Relaxed structures: Hf5TiC2N4

Biaxial strain was applied to Hf5TiC2N4 in the (001) plane. Positive strain is tensile. Indices refer to the conventional cell of the ordered crystal (C2/m). The atoms and the rest of the lattice relaxed, so that the only stress is the imposed one.

Hf5TiC2N4 (C2/m), +0.5% biaxial strain in the (001) plane, relaxed in r2SCAN (VASP):
{"group": "C2/m", "cell": {"a": 16.601, "b": 3.205, "c": 5.536, "beta": 109.32}, "sites": [["C", "4i", 0.0821, 0, 0.919], ["Hf", "2c", 0, 0, 0.5], ["Hf", "4i", 0.1632, 0, 0.3288], ["Hf", "4i", 0.1639, 0.5, 0.8369], ["N", "4i", 0.0839, 0.5, 0.4181], ["N", "4i", 0.2491, 0.5, 0.2518], ["Ti", "2b", 0, 0.5, 0]]}

Hf5TiC2N4 (C2/m), +0.5% biaxial strain in the (001) plane, relaxed in PBEsol (VASP):
{"group": "C2/m", "cell": {"a": 16.514, "b": 3.187, "c": 5.502, "beta": 109.31}, "sites": [["C", "4i", 0.0814, 0, 0.9195], ["Hf", "2c", 0, 0, 0.5], ["Hf", "4i", 0.1636, 0, 0.3302], ["Hf", "4i", 0.1642, 0.5, 0.8363], ["N", "4i", 0.0832, 0.5, 0.416], ["N", "4i", 0.2492, 0.5, 0.2511], ["Ti", "2b", 0, 0.5, 0]]}

Hf5TiC2N4 (C2/m), +1% biaxial strain in the (001) plane, relaxed in r2SCAN (VASP):
{"group": "C2/m", "cell": {"a": 16.672, "b": 3.221, "c": 5.526, "beta": 109.29}, "sites": [["C", "4i", 0.0823, 0, 0.2455], ["Hf", "2c", 0, 0, 0.5], ["Hf", "4i", 0.1631, 0, 0.997], ["Hf", "4i", 0.1637, 0.5, 0.4904], ["N", "4i", 0.0838, 0.5, 0.7497], ["N", "4i", 0.249, 0.5, 0.2464], ["Ti", "2b", 0, 0.5, 0]]}

Hf5TiC2N4 (C2/m), +1% biaxial strain in the (001) plane, relaxed in PBEsol (VASP):
{"group": "C2/m", "cell": {"a": 16.588, "b": 3.202, "c": 5.492, "beta": 109.29}, "sites": [["C", "4i", 0.0816, 0, 0.2437], ["Hf", "2c", 0, 0, 0.5], ["Hf", "4i", 0.1636, 0, 0.9967], ["Hf", "4i", 0.1641, 0.5, 0.4919], ["N", "4i", 0.0831, 0.5, 0.7505], ["N", "4i", 0.2491, 0.5, 0.2472], ["Ti", "2b", 0, 0.5, 0]]}

Hf5TiC2N4 (C2/m), +1.5% biaxial strain in the (001) plane, relaxed in r2SCAN (VASP):
{"group": "C2/m", "cell": {"a": 16.711, "b": 3.237, "c": 5.517, "beta": 108.98}, "sites": [["C", "4i", 0.0825, 0, 0.2459], ["Hf", "2c", 0, 0, 0.5], ["Hf", "4i", 0.1631, 0, 0.9963], ["Hf", "4i", 0.1636, 0.5, 0.4899], ["N", "4i", 0.0838, 0.5, 0.7498], ["N", "4i", 0.2489, 0.5, 0.2463], ["Ti", "2b", 0, 0.5, 0]]}

Hf5TiC2N4 (C2/m), +1.5% biaxial strain in the (001) plane, relaxed in PBEsol (VASP):
{"group": "C2/m", "cell": {"a": 16.633, "b": 3.218, "c": 5.482, "beta": 108.99}, "sites": [["C", "4i", 0.0817, 0, 0.2441], ["Hf", "2c", 0, 0, 0.5], ["Hf", "4i", 0.1636, 0, 0.9962], ["Hf", "4i", 0.164, 0.5, 0.4916], ["N", "4i", 0.0831, 0.5, 0.7506], ["N", "4i", 0.249, 0.5, 0.2471], ["Ti", "2b", 0, 0.5, 0]]}

Hf5TiC2N4 (C2/m), +1.5% biaxial strain in the (001) plane, other dimensions held, relaxed in r2SCAN (VASP):
{"group": "C2/m", "cell": {"a": 16.739, "b": 3.237, "c": 5.556, "beta": 109.24}, "sites": [["C", "4i", 0.0825, 0, 0.246], ["Hf", "2c", 0, 0, 0.5], ["Hf", "4i", 0.163, 0, 0.9968], ["Hf", "4i", 0.1636, 0.5, 0.4898], ["N", "4i", 0.084, 0.5, 0.7494], ["N", "4i", 0.2489, 0.5, 0.2461], ["Ti", "2b", 0, 0.5, 0]]}

Hf5TiC2N4 (C2/m), +1.5% biaxial strain in the (001) plane, other dimensions held, relaxed in PBEsol (VASP):
{"group": "C2/m", "cell": {"a": 16.645, "b": 3.218, "c": 5.522, "beta": 109.19}, "sites": [["C", "4i", 0.0818, 0, 0.2441], ["Hf", "2c", 0, 0, 0.5], ["Hf", "4i", 0.1635, 0, 0.9965], ["Hf", "4i", 0.164, 0.5, 0.4914], ["N", "4i", 0.0833, 0.5, 0.7502], ["N", "4i", 0.2491, 0.5, 0.247], ["Ti", "2b", 0, 0.5, 0]]}
